Orthorhombic ZrSi4CGe4 from first principles

ZrSi4CGe4 was derived from SnSi4CGe4 (Imm2; itself made from SiGe by substitution) by replacing Sn by Zr.

The geometry is from r2SCAN (500 eV cutoff) under symmetry constraints. Values from PBE and the machine-learned potential MACE-MPA-0 follow a separate relaxation.

Computing times, on virtual CPUs of a shared Intel Xeon (Granite Rapids) server
Method | k-points | One run
r2SCAN | 8×8×8 | 2.9 min on 4 CPUs
PBE | 8×8×8 | 2.8 min on 2 CPUs
r2SCAN+rVV10 | 8×8×8 | 6 min on 1 CPU
MACE-MPA-0 | n/a | under 1 s on 1 CPU
One run is the wall time to compute the 10-atom cell from scratch, at fixed geometry with those k-points, plus any analysis of its bands, orbitals and charges, which differs between methods.

A machine-learned potential finds that this structure, once disturbed, distorts and gains at least 13 meV per atom. The density of states is a broadened average over interpolated bands, and can be 20% or more from the value at the Fermi level itself. The formation energy's elemental references include diamond-cubic C.

The crystal is orthorhombic, Imm2 (No. 44), with a = 3.661 Å, b = 3.899 Å, c = 27.973 Å. Its sites are C 2b (1/2, 0, 0.1615); Si 2a (0, 0, 0.9992), 2a (0, 0, 0.1904), 2a (0, 0, 0.7948), 2a (0, 0, 0.3966); Ge 2b (0, 1/2, 0.0477), 2b (0, 1/2, 0.2425), 2b (1/2, 0, 0.3441), 2b (0, 1/2, 0.4458); Zr 2a (0, 0, 0.6274).

Property | Method and value
Formation energy (eV/atom) | r2SCAN gives 0.109, PBE gives 0.135, MACE-MPA-0 gives 0.101
Volume per atom (Å³) | r2SCAN gives 19.96, PBE gives 20.40, MACE-MPA-0 gives 20.15
Bulk modulus (GPa) | MACE-MPA-0 gives 76
Density of states at E_F (states/eV per atom) | r2SCAN gives 0.20, PBE gives 0.31

It has no band gap in r2SCAN, and the states at the Fermi level are mainly Zr d, Ge p and Si p. The tight-binding model GFN1-xTB has no result, as it failed a test of convergence.

At 0 K, MACE-MPA-0 finds it unstable, with imaginary vibration in a supercell of 40 atoms (down to 48i cm⁻¹). In r2SCAN it is unstable against its elements.